Relaxed structures: YO2

The crystal structure of YO2 was changed from C2/m to fluorite, rutile or anatase. The composition was held, and the atoms and the lattice relaxed within each structure's symmetry.

YO2 (C2/m), relaxed in r2SCAN (VASP):
{"group": "C2/m", "cell": {"a": 6.721, "b": 3.745, "c": 6.186, "beta": 96.66}, "sites": [["O", "4i", 0.0907, 0.5, 0.4418], ["O", "4i", 0.1475, 0, 0.8545], ["Y", "4i", 0.1866, 0, 0.2293]]}

YO2 (C2/m), relaxed in PBEsol (GPAW):
{"group": "C2/m", "cell": {"a": 6.68, "b": 3.715, "c": 6.111, "beta": 96.53}, "sites": [["O", "4i", 0.0904, 0.5, 0.4419], ["O", "4i", 0.1476, 0, 0.854], ["Y", "4i", 0.1857, 0, 0.2292]]}

YO2 (C2/m), relaxed in MS-PBEl (VASP):
{"group": "C2/m", "cell": {"a": 6.78, "b": 3.752, "c": 6.244, "beta": 96.48}, "sites": [["O", "4i", 0.0933, 0.5, 0.4441], ["O", "4i", 0.1472, 0, 0.8555], ["Y", "4i", 0.1853, 0, 0.2281]]}

YO2 (Fm-3m), unstable to distortion according to a learned potential, relaxed in r2SCAN (VASP):
{"group": "Fm-3m", "cell": {"a": 5.408}, "sites": [["O", "8c", 0.25, 0.25, 0.25], ["Y", "4a", 0, 0, 0]]}

YO2 (Fm-3m), unstable to distortion according to a learned potential, relaxed in PBEsol (GPAW):
{"group": "Fm-3m", "cell": {"a": 5.356}, "sites": [["O", "8c", 0.25, 0.25, 0.25], ["Y", "4a", 0, 0, 0]]}

YO2 (P42/mnm), relaxed in r2SCAN (VASP):
{"group": "P4_2/mnm", "cell": {"a": 5.141, "c": 3.557}, "sites": [["O", "4f", 0.1928, 0.8072, 0.5], ["Y", "2a", 0, 0, 0]]}

YO2 (P42/mnm), relaxed in PBEsol (GPAW):
{"group": "P4_2/mnm", "cell": {"a": 5.077, "c": 3.541}, "sites": [["O", "4f", 0.1916, 0.8084, 0.5], ["Y", "2a", 0, 0, 0]]}

YO2 (I41/amd), unstable to distortion according to a learned potential, relaxed in r2SCAN (VASP):
{"group": "I4_1/amd", "origin": 2, "cell": {"a": 4.284, "c": 11.514}, "sites": [["O", "8e", 0, 0.25, 0.0733], ["Y", "4a", 0, 0.25, 0.875]]}

YO2 (I41/amd), unstable to distortion according to a learned potential, relaxed in PBEsol (GPAW):
{"group": "I4_1/amd", "origin": 2, "cell": {"a": 4.233, "c": 11.476}, "sites": [["O", "8e", 0, 0.25, 0.0715], ["Y", "4a", 0, 0.25, 0.875]]}

YO2 (I41/amd), unstable to distortion according to a learned potential, relaxed in MS-PBEl (VASP):
{"group": "I4_1/amd", "origin": 2, "cell": {"a": 4.32, "c": 11.564}, "sites": [["O", "8e", 0, 0.25, 0.0746], ["Y", "4a", 0, 0.25, 0.875]]}
